Relaxed structures: GaIn3O6

In GaIn3O6, a fraction x of the In atoms was replaced by Sc. Every composition used one cell of 10 atoms with 3 of these sites, and the atoms and the lattice relaxed.

GaIn3O6 (R3), relaxed in optB88-vdW (SIESTA):
{"group": "R3", "cell": {"a": 5.48, "c": 14.357}, "sites": [["Ga", "3a", 0, 0, 0.6461], ["In", "3a", 0, 0, 0.1404], ["In", "3a", 0, 0, 0.3592], ["In", "3a", 0, 0, 0.8632], ["O", "9b", 0.0069, 0.2882, 0.7461], ["O", "9b", 0.0117, 0.638, 0.9176]]}

GaScIn2O6 (R3), relaxed in PBEsol (VASP):
{"group": "R3", "cell": {"a": 5.335, "c": 14.231}, "sites": [["Ga", "3a", 0, 0, 0.3522], ["In", "3a", 0, 0, 0.1392], ["In", "3a", 0, 0, 0.8593], ["O", "9b", 0.005, 0.2938, 0.2541], ["O", "9b", 0.0417, 0.6931, 0.4139], ["Sc", "3a", 0, 0, 0.6451]]}

GaScIn2O6 (R3), relaxed in optB88-vdW (SIESTA):
{"group": "R3", "cell": {"a": 5.406, "c": 14.367}, "sites": [["Ga", "3a", 0, 0, 0.3535], ["In", "3a", 0, 0, 0.1385], ["In", "3a", 0, 0, 0.8614], ["O", "9b", 0.0087, 0.2964, 0.2538], ["O", "9b", 0.0424, 0.6916, 0.4134], ["Sc", "3a", 0, 0, 0.6451]]}

GaSc2InO6 (R3), relaxed in optB88-vdW (SIESTA):
{"group": "R3", "cell": {"a": 5.348, "c": 14.274}, "sites": [["Ga", "3a", 0, 0, 0.6448], ["In", "3a", 0, 0, 0.1382], ["O", "9b", 0.0105, 0.6931, 0.2532], ["O", "9b", 0.0519, 0.3707, 0.4154], ["Sc", "3a", 0, 0, 0.3535], ["Sc", "3a", 0, 0, 0.8576]]}

GaSc3O6 (R3), relaxed in optB88-vdW (SIESTA):
{"group": "R3", "cell": {"a": 5.29, "c": 14.101}, "sites": [["Ga", "3a", 0, 0, 0.3554], ["O", "9b", 0.0357, 0.6823, 0.4161], ["O", "9b", 0.0398, 0.3685, 0.9178], ["Sc", "3a", 0, 0, 0.1425], ["Sc", "3a", 0, 0, 0.6431], ["Sc", "3a", 0, 0, 0.857]]}
